Orthorhombic MnNiAs from first principles

MnNiAs was built from MnCoAs (Pmm2; itself made from Fe2As by substitution) by replacing Co by Ni.

How was it computed?
We optimised the atoms and lattice with plane-wave PBEsol in VASP, keeping the symmetry. For comparison we relaxed it with the machine-learned potential MACE-MPA-0.

Computing times, on virtual CPUs of a shared server
Method | k-points | One run
PBEsol (VASP) | 10×10×6 | 3.1 min on 8 CPUs
MACE-MPA-0 | n/a | under 1 s on 1 CPU
One run is the wall time to compute the 6-atom cell from scratch, at fixed geometry with those k-points, plus any analysis of its bands, orbitals and charges, which differs between methods.

The density of states is a broadened average over interpolated bands, and can be 20% or more from the value at the Fermi level itself. The formation energy's elemental references include antiferromagnetic fcc Mn. The spins were started parallel, and another order may lie lower.

Where are the atoms?
Orthorhombic, Pmm2 (No. 25), with a = 3.545 Å, b = 3.608 Å, c = 5.923 Å
Mn 1b (0, 1/2, 0.661), 1d (1/2, 1/2, 0.998)
Ni 1c (1/2, 0, 0.345), 1a (0, 0, 0.001)
As 1c (1/2, 0, 0.734), 1b (0, 1/2, 0.263)

What is known of its stability?
At 0 K, MACE-MPA-0 finds it unstable against strain.

What does the calculation predict?
Property | PBEsol | MACE-MPA-0
Formation energy (eV/atom) | −0.225 | −0.205
Spin moment per atom (μB) | 0.72 | n/a
Volume per atom (Å³) | 12.63 | 13.60
Density of states at E_F (states/eV per atom) | 0.54 | n/a

It has no band gap in PBEsol, and the states at the Fermi level are mainly Mn d and Ni d. Local-orbital PBE in the program CP2K disagrees on the density of states at E_F, giving 0.81 states/eV per atom.